Relaxed structures: Ba2RuRhGe2

In Ba2RuRhGe2, every Ge atom was replaced by Si, Sn or Pb. Each began in the structure of Ba2RuRhGe2, and the atoms and the lattice relaxed within its symmetry.

Ba2RuRhGe2 (P-4m2), relaxed in BEEF-vdW (VASP):
{"group": "P-4m2", "cell": {"a": 4.375, "c": 8.686}, "sites": [["Ba", "2g", 0, 0.5, 0.2992], ["Ge", "2g", 0, 0.5, 0.858], ["Rh", "1b", 0.5, 0.5, 0], ["Ru", "1a", 0, 0, 0]]}

Ba2RuRhSi2 (P-4m2), relaxed in r2SCAN (VASP) (doubtful: it relaxed to a cell whose proportions differ from the given one's by over 8%):
{"group": "P-4m2", "cell": {"a": 4.206, "c": 9.817}, "sites": [["Ba", "2g", 0, 0.5, 0.2828], ["Rh", "1b", 0.5, 0.5, 0], ["Ru", "1a", 0, 0, 0], ["Si", "2g", 0, 0.5, 0.8882]]}

Ba2RuRhSi2 (P-4m2), relaxed in HSE06 (our DFT code) (doubtful: it relaxed to a cell whose proportions differ from the given one's by over 8%):
{"group": "P-4m2", "cell": {"a": 4.197, "c": 9.734}, "sites": [["Ba", "2g", 0, 0.5, 0.2826], ["Rh", "1b", 0.5, 0.5, 0], ["Ru", "1a", 0, 0, 0], ["Si", "2g", 0, 0.5, 0.8898]]}

Ba2RuRhSn2 (P-4m2), relaxed in r2SCAN (VASP):
{"group": "P-4m2", "cell": {"a": 4.648, "c": 8.07}, "sites": [["Ba", "2g", 0, 0.5, 0.3091], ["Rh", "1b", 0.5, 0.5, 0], ["Ru", "1a", 0, 0, 0], ["Sn", "2g", 0, 0.5, 0.8363]]}

Ba2RuRhSn2 (P-4m2), relaxed in HSE06 (our DFT code):
{"group": "P-4m2", "cell": {"a": 4.628, "c": 8.134}, "sites": [["Ba", "2g", 0, 0.5, 0.3071], ["Rh", "1b", 0.5, 0.5, 0], ["Ru", "1a", 0, 0, 0], ["Sn", "2g", 0, 0.5, 0.8409]]}

Ba2RuRhPb2 (P-4m2), relaxed in BEEF-vdW (VASP):
{"group": "P-4m2", "cell": {"a": 4.839, "c": 7.933}, "sites": [["Ba", "2g", 0, 0.5, 0.2975], ["Pb", "2g", 0, 0.5, 0.817], ["Rh", "1b", 0.5, 0.5, 0], ["Ru", "1a", 0, 0, 0]]}

Ba2RuRhPb2 (P-4m2), relaxed in r2SCAN (VASP):
{"group": "P-4m2", "cell": {"a": 4.747, "c": 7.955}, "sites": [["Ba", "2g", 0, 0.5, 0.3016], ["Pb", "2g", 0, 0.5, 0.8224], ["Rh", "1b", 0.5, 0.5, 0], ["Ru", "1a", 0, 0, 0]]}

Ba2RuRhPb2 (P-4m2), relaxed in HSE06 (our DFT code):
{"group": "P-4m2", "cell": {"a": 4.727, "c": 8.007}, "sites": [["Ba", "2g", 0, 0.5, 0.3006], ["Pb", "2g", 0, 0.5, 0.8274], ["Rh", "1b", 0.5, 0.5, 0], ["Ru", "1a", 0, 0, 0]]}

Ba2RuRhSn2 (P-4m2), held on the lattice of Ba2RuRhGe2, relaxed in PBEsol (our DFT code):
{"group": "P-4m2", "cell": {"a": 4.291, "c": 8.305}, "sites": [["Ba", "2g", 0, 0.5, 0.3286], ["Rh", "1b", 0.5, 0.5, 0], ["Ru", "1a", 0, 0, 0], ["Sn", "2g", 0, 0.5, 0.8258]]}

Ba2RuRhSn2 (P-4m2), held on the lattice of Ba2RuRhGe2, relaxed in r2SCAN (VASP) (doubtful: it relaxed to a cell whose proportions differ from the given one's by over 8%):
{"group": "P-4m2", "cell": {"a": 4.297, "c": 9.53}, "sites": [["Ba", "2g", 0, 0.5, 0.3087], ["Rh", "1b", 0.5, 0.5, 0], ["Ru", "1a", 0, 0, 0], ["Sn", "2g", 0, 0.5, 0.8477]]}

Ba2RuRhSn2 (P-4m2), held on the lattice of Ba2RuRhGe2, relaxed in HSE06 (our DFT code) (doubtful: it relaxed to a cell whose proportions differ from the given one's by over 8%):
{"group": "P-4m2", "cell": {"a": 4.295, "c": 9.494}, "sites": [["Ba", "2g", 0, 0.5, 0.3037], ["Rh", "1b", 0.5, 0.5, 0], ["Ru", "1a", 0, 0, 0], ["Sn", "2g", 0, 0.5, 0.8517]]}
